Relaxed structures: LaYGa2Al2

Films of LaYGa2Al2 with (11-20) faces were cut to different thicknesses. Each has the bulk's composition, and bare surfaces. The in-plane lattice was held at the bulk's, and all atoms relaxed.

The (11-20) surface of LaYGa2Al2 (P-3m1), 4.3 Å film, relaxed in r2SCAN:
12
Lattice="8.66 0 0 0 7.4388 0 0 0 15.1479" pbc="T T F"
Y 4.33 3.719 5.951
Al 5.352 0.971 6.395
Al 3.308 6.468 6.395
Ga 2.563 1.442 6.621
Ga 6.097 5.997 6.621
La 0 3.719 7.372
La 0 0 7.776
Ga 6.097 2.277 8.527
Ga 2.563 5.161 8.527
Al 3.308 2.748 8.753
Al 5.352 4.691 8.753
Y 4.33 0 9.197

The (11-20) surface of LaYGa2Al2 (P-3m1), 4.3 Å film, relaxed in PBEsol:
12
Lattice="8.3301 0 0 0 7.4405 0 0 0 15.1479" pbc="T T F"
Y 4.165 3.72 5.989
Al 5.215 0.983 6.378
Al 3.115 6.457 6.378
Ga 2.448 1.448 6.596
Ga 5.882 5.993 6.596
La 0 3.72 7.288
La 0 0 7.86
Ga 5.882 2.272 8.552
Ga 2.448 5.168 8.552
Al 3.115 2.737 8.77
Al 5.215 4.704 8.77
Y 4.165 0 9.159

The (11-20) surface of LaYGa2Al2 (P-3m1), 6.4 Å film, relaxed in r2SCAN:
18
Lattice="8.66 0 0 0 7.4388 0 0 0 17.2958" pbc="T T F"
Al 6.144 1.224 6.384
Al 2.516 6.215 6.384
Ga 2.551 1.295 6.459
La 0 3.719 6.536
Ga 6.109 6.144 6.459
Y 4.33 3.719 6.777
La 0 0 8.648
Y 4.33 0 8.648
Ga 6.514 2.399 8.648
Al 2.122 2.48 8.648
Ga 2.146 5.04 8.648
Al 6.538 4.959 8.648
Y 4.33 3.719 10.518
Ga 2.551 1.295 10.837
La 0 3.719 10.759
Ga 6.109 6.144 10.837
Al 6.144 1.224 10.912
Al 2.516 6.215 10.912

The (11-20) surface of LaYGa2Al2 (P-3m1), 6.4 Å film, relaxed in PBEsol:
18
Lattice="8.3301 0 0 0 7.4405 0 0 0 17.2958" pbc="T T F"
Al 5.892 1.232 6.379
Ga 2.475 1.3 6.437
Ga 5.855 6.141 6.437
Al 2.438 6.209 6.379
La 0 3.72 6.521
Y 4.165 3.72 6.754
La 0 0 8.648
Y 4.165 0 8.648
Ga 6.281 2.417 8.648
Al 2.037 2.474 8.648
Ga 2.049 5.024 8.648
Al 6.294 4.966 8.648
Y 4.165 3.72 10.542
La 0 3.72 10.774
Al 5.892 1.232 10.917
Ga 2.475 1.3 10.859
Ga 5.855 6.141 10.859
Al 2.438 6.209 10.917

The (11-20) surface of LaYGa2Al2 (P-3m1), 8.6 Å film, relaxed in r2SCAN:
24
Lattice="8.66 0 0 0 7.4388 0 0 0 19.4437" pbc="T T F"
Al 5.779 1.168 6.39
Ga 2.801 1.298 6.433
Ga 5.859 6.14 6.433
Al 2.881 6.271 6.39
La 0 3.719 6.549
Y 4.33 3.719 6.724
La 0 0 8.559
Ga 6.507 2.423 8.561
Al 2.123 2.459 8.609
Ga 2.153 5.016 8.561
Al 6.537 4.98 8.609
Y 4.33 0 8.995
Y 4.33 3.719 10.449
Al 6.537 1.26 10.835
Al 2.123 6.179 10.835
Ga 2.153 1.296 10.883
La 0 3.719 10.885
Ga 6.507 6.142 10.883
Y 4.33 0 12.72
La 0 0 12.895
Ga 5.859 2.421 13.01
Ga 2.801 5.018 13.01
Al 2.881 2.552 13.054
Al 5.779 4.887 13.054

The (11-20) surface of LaYGa2Al2 (P-3m1), 8.6 Å film, relaxed in PBEsol:
24
Lattice="8.3301 0 0 0 7.4405 0 0 0 19.4437" pbc="T T F"
Al 5.592 1.174 6.397
Ga 2.642 1.307 6.436
Ga 5.688 6.133 6.436
Al 2.738 6.267 6.397
La 0 3.72 6.515
Y 4.165 3.72 6.73
La 0 0 8.48
Ga 6.28 2.43 8.573
Al 2.021 2.46 8.628
Ga 2.05 5.011 8.573
Al 6.309 4.98 8.628
Y 4.165 0 8.982
Y 4.165 3.72 10.462
Al 6.309 1.26 10.815
Al 2.021 6.181 10.815
Ga 2.05 1.29 10.87
Ga 6.28 6.15 10.87
La 0 3.72 10.964
Y 4.165 0 12.714
La 0 0 12.929
Ga 5.688 2.413 13.007
Al 2.738 2.547 13.046
Al 5.592 4.894 13.046
Ga 2.642 5.027 13.007
